Orthorhombic Ni2N from first principles

This crystal was modelled from Mn2N (Pbcn) by replacing Mn by Ni.

We optimised the atoms and lattice with plane-wave r2SCAN in our DFT code, keeping the symmetry. For comparison we relaxed it with the hybrid HSE06 (our DFT code), PBEsol (our DFT code) and the machine-learned potential SevenNet-0.

Computing times, on virtual CPUs of a shared AMD EPYC server
Method | k-points | One run
r2SCAN (our DFT code) | 7×6×7 | 1.8 min on 1 CPU
PBEsol (our DFT code) | 7×6×7 | 40 s on 1 CPU
r2SCAN (our DFT code, second run) | 7×6×7 | 52 s on 1 CPU
OFR2 (VASP) | 7×6×7 | not given
HSE03 (our DFT code) | 7×6×7 | 55 s on 8 CPUs
HSE06 (our DFT code) | 7×6×7 | 56 s on 8 CPUs
SevenNet-0 | n/a | under 1 s on 1 CPU
PBEsol+DMFT (w2dynamics) | 8×8×6 | not given
One run is the wall time to compute the 12-atom cell from scratch, at fixed geometry with those k-points, plus any analysis of its bands, orbitals and charges, which differs between methods. DMFT's k-points and times are for primitive cells, which can have fewer atoms, and one run covers its bands and all the iterations of its loop.

The properties listed below are for a state with no moment on Ni. HSE06 tends to make a metal's bands too wide and its moments too large, so a GGA is often nearer to measurement. The density of states is a broadened average over interpolated bands, and can be 20% or more from the value at the Fermi level itself.

{"space_group": "Pbcn (No. 60)", "abc_angstrom": [4.184, 5.611, 4.785], "angles": [90, 90, 90], "sites": [["N", "4c", 0, 0.6308, 0.25], ["Ni", "8d", 0.2532, 0.3713, 0.0883]]}

Formation energy (eV/atom): r2SCAN gives 0.192, HSE06 gives 0.338, PBEsol gives 0.125, SevenNet-0 gives 0.086
Volume per atom (Å³): r2SCAN gives 9.36, HSE06 gives 9.27, PBEsol gives 9.24, SevenNet-0 gives 9.41
Bulk modulus (GPa): PBEsol gives 238, SevenNet-0 gives 220
Density of states within 0.4 eV of E_F (states/eV per atom): r2SCAN gives 0.86, HSE06 gives 0.44, PBEsol gives 0.91
Shear modulus (GPa): PBEsol gives 36, SevenNet-0 gives 20
Debye temperature from elasticity (K): PBEsol gives 344, SevenNet-0 gives 262
Highest phonon at Γ (cm⁻¹): HSE06 gives 572, PBEsol gives 585, SevenNet-0 gives 433

It has no band gap in r2SCAN, and the states at the Fermi level are mainly Ni d. It has none in HSE03 or HSE06 either. Dynamical mean-field theory (PBEsol+DMFT in w2dynamics; U = 8.9 eV and J = 0.93 eV on Ni d; a static U of 6 eV on N p) describes the paramagnet at 600 K. Such results depend on U and J, and some true Mott insulators stay metals. The paramagnet is a Fermi liquid. It has a mass enhancement of 1.4 and no large unscreened d moment.

At 0 K, PBEsol finds no imaginary vibration at the zone centre, though HSE06 finds it unstable, with imaginary vibration at the zone centre (down to 124i cm⁻¹). In r2SCAN it is unstable against its elements.